Crystal record: Al7InN4P4 (Cm)

This crystal was built from In2NP (Pmc21; itself made from InN by substitution) by replacing 87.5% of the In by Al in an ordered pattern.

How was it computed?
Structure relaxed by PBE in the program VASP. Also run on that structure: the hybrid HSE06 (VASP). Relaxed separately: the machine-learned potential PET-OMat-S.

Computing times, on virtual CPUs of a shared server
Method | k-points | One run
PBE (VASP) | 4×4×4 | 2.5 min on 4 CPUs
r2SCAN (VASP) | 4×4×4 | 4.9 min on 6 CPUs
HSE06 (VASP) | 2×2×2 | 5.5 min on 4 CPUs
PET-OMat-S | n/a | under 1 s on 1 CPU
One run is the wall time to compute the 16-atom cell from scratch, at fixed geometry with those k-points, plus any analysis of its bands, orbitals and charges, which differs between methods.

The formation energy's elemental references include orthorhombic P.

Where are the atoms?
The crystal is monoclinic, Cm (No. 8), with a = 11.571 Å, b = 7.024 Å, c = 8.364 Å, β = 132.7°. Its sites are N 2a (0.7140, 0, 0.842), 2a (0.2354, 0, 0.851), 2a (0.6343, 0, 0.152), 2a (0.1594, 0, 0.176); P 4b (0.3949, 0.235, 0.662), 4b (0.4766, 0.256, 0.326); In 2a (0.9139, 0, 0.865); Al 2a (0.4159, 0, 0.876), 4b (0.1194, 0.248, 0.707), 4b (0.1650, 0.248, 0.291), 2a (0.7896, 0, 0.128), 2a (0.3056, 0, 0.139).

What does the calculation predict?
Property | Method and value
Band gap (eV) | PBE gives 0.35, HSE06 gives 1.13
Formation energy (eV/atom) | PBE gives −0.688, PET-OMat-S gives −0.715
Volume per atom (Å³) | PBE gives 15.62, PET-OMat-S gives 15.62
Bulk modulus (GPa) | PET-OMat-S gives 114

In PBE the gap is nearly direct in this ordered cell; the valence edge is mainly P p; the conduction edge is mainly Al s and N s.

What is known of its stability?
At 0 K, PET-OMat-S finds no imaginary vibration in a supercell of 64 atoms. Its PBE energy of mixing from In2NP and Al2NP in the Pmc21 structure is +38 meV/atom.